Relaxed structures: Sc4Te3Se

A uniaxial stress strained Sc4Te3Se along [100]. Positive strain is tensile. Indices refer to the conventional cell of the ordered crystal (Cmmm). The atoms and the rest of the lattice relaxed, so that the only stress is the imposed one.

Sc4Te3Se (Cmmm), relaxed in PBEsol (GPAW):
{"group": "Cmmm", "cell": {"a": 8.096, "b": 11.427, "c": 4.01}, "sites": [["Sc", "4g", 0.2194, 0, 0], ["Sc", "4j", 0, 0.2301, 0.5], ["Se", "2d", 0, 0, 0.5], ["Te", "2c", 0, 0.5, 0.5], ["Te", "4e", 0.25, 0.25, 0]]}

Sc4Te3Se (Cmmm), relaxed in rVV10 (VASP):
{"group": "Cmmm", "cell": {"a": 8.276, "b": 11.713, "c": 4.122}, "sites": [["Sc", "4g", 0.219, 0, 0], ["Sc", "4j", 0, 0.2299, 0.5], ["Se", "2d", 0, 0, 0.5], ["Te", "2c", 0, 0.5, 0.5], ["Te", "4e", 0.25, 0.25, 0]]}

Sc4Te3Se (Cmmm), -2.4% uniaxial strain along [100], relaxed in r2SCAN (VASP):
{"group": "Cmmm", "cell": {"a": 8.011, "b": 11.62, "c": 4.15}, "sites": [["Sc", "4g", 0.2185, 0, 0], ["Sc", "4j", 0, 0.2302, 0.5], ["Se", "2d", 0, 0, 0.5], ["Te", "2c", 0, 0.5, 0.5], ["Te", "4e", 0.25, 0.25, 0]]}

Sc4Te3Se (Cmmm), -2.4% uniaxial strain along [100], relaxed in PBEsol (GPAW):
{"group": "Cmmm", "cell": {"a": 7.901, "b": 11.432, "c": 4.079}, "sites": [["Sc", "4g", 0.2191, 0, 0], ["Sc", "4j", 0, 0.2307, 0.5], ["Se", "2d", 0, 0, 0.5], ["Te", "2c", 0, 0.5, 0.5], ["Te", "4e", 0.25, 0.25, 0]]}

Sc4Te3Se (Cmmm), -1.2% uniaxial strain along [100], relaxed in r2SCAN (VASP):
{"group": "Cmmm", "cell": {"a": 8.109, "b": 11.615, "c": 4.118}, "sites": [["Sc", "4g", 0.2185, 0, 0], ["Sc", "4j", 0, 0.23, 0.5], ["Se", "2d", 0, 0, 0.5], ["Te", "2c", 0, 0.5, 0.5], ["Te", "4e", 0.25, 0.25, 0]]}

Sc4Te3Se (Cmmm), -1.2% uniaxial strain along [100], relaxed in PBEsol (GPAW):
{"group": "Cmmm", "cell": {"a": 7.998, "b": 11.43, "c": 4.045}, "sites": [["Sc", "4g", 0.2192, 0, 0], ["Sc", "4j", 0, 0.2304, 0.5], ["Se", "2d", 0, 0, 0.5], ["Te", "2c", 0, 0.5, 0.5], ["Te", "4e", 0.25, 0.25, 0]]}

Sc4Te3Se (Cmmm), +1.2% uniaxial strain along [100], relaxed in r2SCAN (VASP):
{"group": "Cmmm", "cell": {"a": 8.306, "b": 11.604, "c": 4.054}, "sites": [["Sc", "4g", 0.219, 0, 0], ["Sc", "4j", 0, 0.2295, 0.5], ["Se", "2d", 0, 0, 0.5], ["Te", "2c", 0, 0.5, 0.5], ["Te", "4e", 0.25, 0.25, 0]]}

Sc4Te3Se (Cmmm), +1.2% uniaxial strain along [100], relaxed in PBEsol (GPAW):
{"group": "Cmmm", "cell": {"a": 8.192, "b": 11.424, "c": 3.976}, "sites": [["Sc", "4g", 0.2197, 0, 0], ["Sc", "4j", 0, 0.2299, 0.5], ["Se", "2d", 0, 0, 0.5], ["Te", "2c", 0, 0.5, 0.5], ["Te", "4e", 0.25, 0.25, 0]]}

Sc4Te3Se (Cmmm), +2.4% uniaxial strain along [100], relaxed in r2SCAN (VASP):
{"group": "Cmmm", "cell": {"a": 8.405, "b": 11.596, "c": 4.024}, "sites": [["Sc", "4g", 0.2193, 0, 0], ["Sc", "4j", 0, 0.2294, 0.5], ["Se", "2d", 0, 0, 0.5], ["Te", "2c", 0, 0.5, 0.5], ["Te", "4e", 0.25, 0.25, 0]]}

Sc4Te3Se (Cmmm), +2.4% uniaxial strain along [100], relaxed in PBEsol (GPAW):
{"group": "Cmmm", "cell": {"a": 8.289, "b": 11.419, "c": 3.944}, "sites": [["Sc", "4g", 0.2199, 0, 0], ["Sc", "4j", 0, 0.2298, 0.5], ["Se", "2d", 0, 0, 0.5], ["Te", "2c", 0, 0.5, 0.5], ["Te", "4e", 0.25, 0.25, 0]]}

Sc4Te3Se (Cmmm), +2.4% uniaxial strain along [100], relaxed in rVV10 (VASP):
{"group": "Cmmm", "cell": {"a": 8.474, "b": 11.699, "c": 4.057}, "sites": [["Sc", "4g", 0.2197, 0, 0], ["Sc", "4j", 0, 0.2297, 0.5], ["Se", "2d", 0, 0, 0.5], ["Te", "2c", 0, 0.5, 0.5], ["Te", "4e", 0.25, 0.25, 0]]}

Sc4Te3Se (Cmmm), +2.4% uniaxial strain along [100], other dimensions held, relaxed in r2SCAN (VASP):
{"group": "Cmmm", "cell": {"a": 8.405, "b": 11.61, "c": 4.086}, "sites": [["Sc", "4g", 0.2177, 0, 0], ["Sc", "4j", 0, 0.23, 0.5], ["Se", "2d", 0, 0, 0.5], ["Te", "2c", 0, 0.5, 0.5], ["Te", "4e", 0.25, 0.25, 0]]}

Sc4Te3Se (Cmmm), +2.4% uniaxial strain along [100], other dimensions held, relaxed in PBEsol (GPAW):
{"group": "Cmmm", "cell": {"a": 8.289, "b": 11.425, "c": 4.01}, "sites": [["Sc", "4g", 0.2182, 0, 0], ["Sc", "4j", 0, 0.2304, 0.5], ["Se", "2d", 0, 0, 0.5], ["Te", "2c", 0, 0.5, 0.5], ["Te", "4e", 0.25, 0.25, 0]]}
